Computed properties of NbWCAs (Pmma)

This crystal was built from NbWCN (Pmc21; itself made from WN by substitution) by replacing N by As.

Structure relaxed by r2SCAN in the program VASP. Relaxed separately: PBEsol (VASP) and the machine-learned potential PET-MAD-S 1.6.

Computing times, on virtual CPUs of a shared server
Method | k-points | One run
r2SCAN (VASP) | 12×7×7 | not given
r2SCAN (GPAW) | 12×7×7 | 17 min on 8 CPUs
PBEsol (VASP) | 12×7×7 | not given
SCAN (VASP) | 12×7×7 | not given
PET-MAD-S 1.6 | n/a | under 1 s on 1 CPU
One run is the wall time to compute the 8-atom cell from scratch, at fixed geometry with those k-points, plus any analysis of its bands, orbitals and charges, which differs between methods.

The cell's proportions changed by 31% as it relaxed. A machine-learned potential finds that this structure, once disturbed, distorts and gains at least 105 meV per atom. The density of states is a broadened average over interpolated bands, and can be 20% or more from the value at the Fermi level itself. The formation energy's elemental references include diamond-cubic C.

{"space_group": "Pmma (No. 51)", "abc_angstrom": [5.483, 3.208, 6.502], "angles": [90, 90, 90], "sites": [["C", "2c", 0, 0, 0.5], ["As", "2b", 0, 0.5, 0], ["Nb", "2f", 0.25, 0.5, 0.6261], ["W", "2e", 0.25, 0, 0.2693]]}

Formation energy (eV/atom): r2SCAN gives −0.063, PBEsol gives −0.086
Volume per atom (Å³): r2SCAN gives 14.30, PBEsol gives 13.98, PET-MAD-S 1.6 gives 14.18
Bulk modulus (GPa): PET-MAD-S 1.6 gives 184
Density of states at E_F (states/eV per atom): r2SCAN gives 0.51, PBEsol gives 0.54

It has no band gap in r2SCAN, and the states at the Fermi level are mainly W d and Nb d.

At 0 K, PET-MAD-S 1.6 finds no imaginary vibration in a supercell of 16 atoms.